Trigonal Ag2BaMgP2O8 from first principles

This crystal was derived from Na2BaMgP2O8 (P-3m1) by replacing Na by Ag.

How was it computed?
VASP relaxed the cell in PBEsol, with PBE PAW potentials (O, Mg, P, Ag, Ba_sv_GW), a 520 eV cutoff, Gaussian smearing of 0.02 eV. That geometry also served for the hybrid HSE06@PBE (GPAW). A copy was also relaxed with the machine-learned potential SevenNet-0+D3(BJ).

Computing times, on virtual CPUs of a shared Intel Xeon server
Method | k-points | One run
PBEsol (VASP) | 6×6×4 | not given
TPSS (VASP) | 6×6×4 | not given
HSE06@PBE (GPAW) | 3×3×2 | 2.5 min on 4 CPUs
SevenNet-0+D3(BJ) | n/a | under 1 s on 1 CPU
One run is the wall time to compute the 14-atom cell from scratch, at fixed geometry with those k-points, plus any analysis of its bands, orbitals and charges, which differs between methods.

A machine-learned potential finds that this structure, once disturbed, distorts and gains at least 17 meV per atom. The formation energy's elemental references include orthorhombic P.

Where are the atoms?
The crystal is trigonal, P-3m1 (No. 164), with a = 5.333 Å, c = 7.022 Å. Its sites are O 2d (2/3, 1/3, 0.475), 6i (0.3505, 0.1752, 0.181); Ag 2d (1/3, 2/3, 0.185); Mg 1a (0, 0, 0); P 2d (2/3, 1/3, 0.257); Ba 1b (0, 0, 1/2). Mg has 6 O at 2.06 Å; P has 4 O at 1.53 to 1.56 Å.

What is known of its stability?
At 0 K, PBEsol finds it unstable, with imaginary vibration at the zone centre (down to 171i cm⁻¹).

What does the calculation predict?
Property | Method and value
Band gap (eV) | PBEsol gives 2.10, HSE06@PBE gives 4.05
Formation energy (eV/atom) | PBEsol gives −2.174, SevenNet-0+D3(BJ) gives −2.202
Volume per atom (Å³) | PBEsol gives 12.35, SevenNet-0+D3(BJ) gives 12.66
Mean static permittivity | PBEsol gives 14.7
Bulk modulus (GPa) | PBEsol gives 100, SevenNet-0+D3(BJ) gives 96
Harmonic-mean electron mass (m_e) | PBEsol gives 0.422

In PBEsol the gap is indirect; the valence edge is mainly Ag d and O p; the conduction edge is mainly Ag s and O s.